TaWPtAl5 (Cmmm)

This crystal was derived from TaNbAgAl5 (Cmmm; itself made from TaAl3 by substitution) by replacing Nb by W, then replacing Ag by Pt.

The geometry is from PBEsol (VASP, 500 eV cutoff) under symmetry constraints. Single-point runs followed with r2SCAN (VASP). Values from the machine-learned potential SevenNet-0 follow a separate relaxation.

Computing times, on virtual CPUs of a shared server
Method | k-points | One run
PBEsol (VASP) | 8×8×7 | 2.6 min on 1 CPU
r2SCAN (VASP) | 8×8×7 | 4.2 min on 2 CPUs
SevenNet-0 | n/a | under 1 s on 1 CPU
One run is the wall time to compute the 8-atom cell from scratch, at fixed geometry with those k-points, plus any analysis of its bands, orbitals and charges, which differs between methods.

A machine-learned potential finds that this structure, once disturbed, distorts and gains at least 9 meV per atom. The density of states is a broadened average over interpolated bands, and can be 20% or more from the value at the Fermi level itself.

The crystal is orthorhombic (Cmmm). Its primitive cell in fractional coordinates:
a, b, c = 4.96, 4.96, 5.458 Å; α, β, γ = 90°, 90°, 113.87°
Al 0 0.5 0.2496
Al 0.5 0 0.2496
Al 0 0 0.5
Al 0.5 0 0.7504
Al 0 0.5 0.7504
W 0.5 0.5 0.5
Pt 0.5 0.5 0
Ta 0 0 0

Formation energy (eV/atom): PBEsol gives −0.217, SevenNet-0 gives −0.338
Volume per atom (Å³): PBEsol gives 15.35, SevenNet-0 gives 15.51
Density of states at E_F (states/eV per atom): PBEsol gives 0.67, r2SCAN gives 0.61

It has no band gap in PBEsol, and the states at the Fermi level are mainly W d and Pt d. The force field EAM disagrees on the volume per atom, giving 16.67 Å³.

At 0 K, SevenNet-0 finds it unstable, with imaginary vibration at the zone centre (down to 59i cm⁻¹).